Relaxed structures: CoNiZnSn

Biaxial strain was applied to CoNiZnSn in the (001) plane. Positive strain is tensile. The atoms and the rest of the lattice relaxed, so that the only stress is the imposed one.

CoNiZnSn (P4mm), -2.4% biaxial strain in the (001) plane, spin-polarized, relaxed in PBE (VASP):
{"group": "P4mm", "cell": {"a": 3.032, "c": 5.939}, "sites": [["Co", "1a", 0, 0, 0.9897], ["Ni", "1a", 0, 0, 0.5138], ["Sn", "1b", 0.5, 0.5, 0.246], ["Zn", "1b", 0.5, 0.5, 0.7505]]}

CoNiZnSn (P4mm), -1.2% biaxial strain in the (001) plane, spin-polarized, relaxed in PBE (VASP):
{"group": "P4mm", "cell": {"a": 3.069, "c": 5.84}, "sites": [["Co", "1a", 0, 0, 0.9907], ["Ni", "1a", 0, 0, 0.513], ["Sn", "1b", 0.5, 0.5, 0.2461], ["Zn", "1b", 0.5, 0.5, 0.7501]]}

CoNiZnSn (P4mm), +1.2% biaxial strain in the (001) plane, spin-polarized, relaxed in PBE (VASP):
{"group": "P4mm", "cell": {"a": 3.144, "c": 5.686}, "sites": [["Co", "1a", 0, 0, 0.992], ["Ni", "1a", 0, 0, 0.5123], ["Sn", "1b", 0.5, 0.5, 0.2463], ["Zn", "1b", 0.5, 0.5, 0.7494]]}

CoNiZnSn (P4mm), +2.4% biaxial strain in the (001) plane, spin-polarized, relaxed in PBE (VASP):
{"group": "P4mm", "cell": {"a": 3.181, "c": 5.609}, "sites": [["Co", "1a", 0, 0, 0.9928], ["Ni", "1a", 0, 0, 0.5117], ["Sn", "1b", 0.5, 0.5, 0.2464], ["Zn", "1b", 0.5, 0.5, 0.7491]]}

CoNiZnSn (P4mm), +2.4% biaxial strain in the (001) plane, other dimensions held, spin-polarized, relaxed in PBE (VASP):
{"group": "P4mm", "cell": {"a": 3.181, "c": 5.757}, "sites": [["Co", "1a", 0, 0, 0.9926], ["Ni", "1a", 0, 0, 0.512], ["Sn", "1b", 0.5, 0.5, 0.2458], ["Zn", "1b", 0.5, 0.5, 0.7496]]}
